Relaxed structures: Ti3Co2Cu

In Ti3Co2Cu, every Co atom was replaced by Ni or Ru. Each began in the structure of Ti3Co2Cu, and the atoms and the lattice relaxed within its symmetry.

Ti3Ni2Cu (P-3m1), relaxed in PBEsol (VASP):
{"group": "P-3m1", "cell": {"a": 4.191, "c": 5.283}, "sites": [["Cu", "1a", 0, 0, 0], ["Ni", "2d", "1/3", "2/3", 0.7214], ["Ti", "1b", 0, 0, 0.5], ["Ti", "2d", "1/3", "2/3", 0.1938]]}

Ti3Ru2Cu (P-3m1), relaxed in PBEsol (VASP):
{"group": "P-3m1", "cell": {"a": 4.303, "c": 5.267}, "sites": [["Cu", "1a", 0, 0, 0], ["Ru", "2d", "1/3", "2/3", 0.6716], ["Ti", "1b", 0, 0, 0.5], ["Ti", "2d", "1/3", "2/3", 0.1702]]}

Ti3Ru2Cu (P-3m1), held on the lattice of Ti3Co2Cu, relaxed in r2SCAN (VASP):
{"group": "P-3m1", "cell": {"a": 4.262, "c": 5.242}, "sites": [["Cu", "1a", 0, 0, 0], ["Ru", "2d", "1/3", "2/3", 0.6718], ["Ti", "1b", 0, 0, 0.5], ["Ti", "2d", "1/3", "2/3", 0.1684]]}

Ti3Ru2Cu (P-3m1), held on the lattice of Ti3Co2Cu, relaxed in PBEsol (VASP):
{"group": "P-3m1", "cell": {"a": 4.182, "c": 5.172}, "sites": [["Cu", "1a", 0, 0, 0], ["Ru", "2d", "1/3", "2/3", 0.6722], ["Ti", "1b", 0, 0, 0.5], ["Ti", "2d", "1/3", "2/3", 0.1693]]}
